Relaxed structures: TiSOCl6

Biaxial strain was applied to TiSOCl6 in the (001) plane. Positive strain is tensile. The atoms and the rest of the lattice relaxed, so that the only stress is the imposed one.

TiSOCl6 (P-1), -1% biaxial strain in the (001) plane, relaxed in r2SCAN+D3(BJ) (VASP):
{"group": "P-1", "cell": {"a": 6.088, "b": 7.567, "c": 10.799, "alpha": 107.19, "beta": 92.11, "gamma": 112.48}, "sites": [["Cl", "2i", 0.0429, 0.8107, 0.3288], ["Cl", "2i", 0.0432, 0.7282, 0.6578], ["Cl", "2i", 0.1791, 0.6744, 0.9421], ["Cl", "2i", 0.2105, 0.121, 0.9372], ["Cl", "2i", 0.4072, 0.523, 0.1994], ["Cl", "2i", 0.4538, 0.2283, 0.4886], ["O", "2i", 0.3046, 0.1022, 0.2117], ["S", "2i", 0.3613, 0.0123, 0.304], ["Ti", "2i", 0.0731, 0.2362, 0.1458]]}

TiSOCl6 (P-1), -1% biaxial strain in the (001) plane, relaxed in rev-vdW-DF2 (VASP):
{"group": "P-1", "cell": {"a": 6.072, "b": 7.523, "c": 10.84, "alpha": 107.0, "beta": 92.21, "gamma": 112.37}, "sites": [["Cl", "2i", 0.0383, 0.8091, 0.3313], ["Cl", "2i", 0.0455, 0.7308, 0.6584], ["Cl", "2i", 0.1825, 0.672, 0.9416], ["Cl", "2i", 0.2098, 0.1229, 0.9374], ["Cl", "2i", 0.4072, 0.5247, 0.1993], ["Cl", "2i", 0.456, 0.2337, 0.4914], ["O", "2i", 0.3082, 0.1011, 0.211], ["S", "2i", 0.3638, 0.0116, 0.3054], ["Ti", "2i", 0.0705, 0.2368, 0.1456]]}

TiSOCl6 (P-1), -2% biaxial strain in the (001) plane, relaxed in r2SCAN+D3(BJ) (VASP):
{"group": "P-1", "cell": {"a": 6.027, "b": 7.491, "c": 10.882, "alpha": 106.88, "beta": 92.46, "gamma": 112.48}, "sites": [["Cl", "2i", 0.039, 0.8089, 0.3297], ["Cl", "2i", 0.0461, 0.7309, 0.6601], ["Cl", "2i", 0.1811, 0.6723, 0.9413], ["Cl", "2i", 0.2123, 0.1246, 0.9389], ["Cl", "2i", 0.4102, 0.5257, 0.2017], ["Cl", "2i", 0.4552, 0.2303, 0.4873], ["O", "2i", 0.3059, 0.0997, 0.2118], ["S", "2i", 0.362, 0.0105, 0.3052], ["Ti", "2i", 0.0726, 0.2356, 0.1458]]}

TiSOCl6 (P-1), -2% biaxial strain in the (001) plane, relaxed in rev-vdW-DF2 (VASP):
{"group": "P-1", "cell": {"a": 6.011, "b": 7.447, "c": 10.922, "alpha": 106.61, "beta": 92.6, "gamma": 112.37}, "sites": [["Cl", "2i", 0.0345, 0.8063, 0.3323], ["Cl", "2i", 0.049, 0.7348, 0.6608], ["Cl", "2i", 0.1841, 0.6701, 0.9407], ["Cl", "2i", 0.2119, 0.1269, 0.9393], ["Cl", "2i", 0.4101, 0.5268, 0.2021], ["Cl", "2i", 0.4571, 0.235, 0.4898], ["O", "2i", 0.3089, 0.0977, 0.211], ["S", "2i", 0.3644, 0.009, 0.3066], ["Ti", "2i", 0.07, 0.2355, 0.1457]]}

TiSOCl6 (P-1), -3% biaxial strain in the (001) plane, relaxed in r2SCAN+D3(BJ) (VASP):
{"group": "P-1", "cell": {"a": 5.965, "b": 7.414, "c": 10.966, "alpha": 106.53, "beta": 92.78, "gamma": 112.48}, "sites": [["Cl", "2i", 0.0354, 0.8068, 0.3309], ["Cl", "2i", 0.0492, 0.7339, 0.6623], ["Cl", "2i", 0.1826, 0.6701, 0.9403], ["Cl", "2i", 0.214, 0.1283, 0.9405], ["Cl", "2i", 0.4132, 0.5278, 0.2039], ["Cl", "2i", 0.4564, 0.2321, 0.4859], ["O", "2i", 0.307, 0.0969, 0.212], ["S", "2i", 0.3629, 0.0085, 0.3065], ["Ti", "2i", 0.072, 0.2346, 0.1458]]}

TiSOCl6 (P-1), -3% biaxial strain in the (001) plane, relaxed in rev-vdW-DF2 (VASP):
{"group": "P-1", "cell": {"a": 5.949, "b": 7.371, "c": 11.006, "alpha": 106.23, "beta": 92.92, "gamma": 112.37}, "sites": [["Cl", "2i", 0.031, 0.804, 0.3335], ["Cl", "2i", 0.0519, 0.7383, 0.6632], ["Cl", "2i", 0.1855, 0.6678, 0.9398], ["Cl", "2i", 0.2137, 0.1307, 0.9408], ["Cl", "2i", 0.413, 0.5288, 0.2042], ["Cl", "2i", 0.4584, 0.2366, 0.4881], ["O", "2i", 0.3099, 0.0944, 0.211], ["S", "2i", 0.3654, 0.0068, 0.3078], ["Ti", "2i", 0.0695, 0.2344, 0.1456]]}

TiSOCl6 (P-1), -3% biaxial strain in the (001) plane, other dimensions held, relaxed in r2SCAN+D3(BJ) (VASP):
{"group": "P-1", "cell": {"a": 5.965, "b": 7.415, "c": 10.673, "alpha": 107.01, "beta": 91.64, "gamma": 112.47}, "sites": [["Cl", "2i", 0.0392, 0.8078, 0.3315], ["Cl", "2i", 0.0422, 0.7241, 0.6535], ["Cl", "2i", 0.1836, 0.6713, 0.9406], ["Cl", "2i", 0.2133, 0.1237, 0.9347], ["Cl", "2i", 0.413, 0.5297, 0.1993], ["Cl", "2i", 0.4545, 0.2313, 0.4912], ["O", "2i", 0.3104, 0.1018, 0.2112], ["S", "2i", 0.3654, 0.0108, 0.3059], ["Ti", "2i", 0.074, 0.2377, 0.1468]]}

TiSOCl6 (P-1), -3% biaxial strain in the (001) plane, other dimensions held, relaxed in rev-vdW-DF2 (VASP):
{"group": "P-1", "cell": {"a": 5.949, "b": 7.371, "c": 10.711, "alpha": 106.87, "beta": 91.74, "gamma": 112.37}, "sites": [["Cl", "2i", 0.0346, 0.8056, 0.3335], ["Cl", "2i", 0.0449, 0.7275, 0.654], ["Cl", "2i", 0.1863, 0.6689, 0.9398], ["Cl", "2i", 0.213, 0.1259, 0.9351], ["Cl", "2i", 0.4131, 0.5313, 0.2001], ["Cl", "2i", 0.4566, 0.2362, 0.4937], ["O", "2i", 0.3138, 0.1004, 0.2101], ["S", "2i", 0.3681, 0.0096, 0.3069], ["Ti", "2i", 0.0716, 0.2379, 0.1469]]}
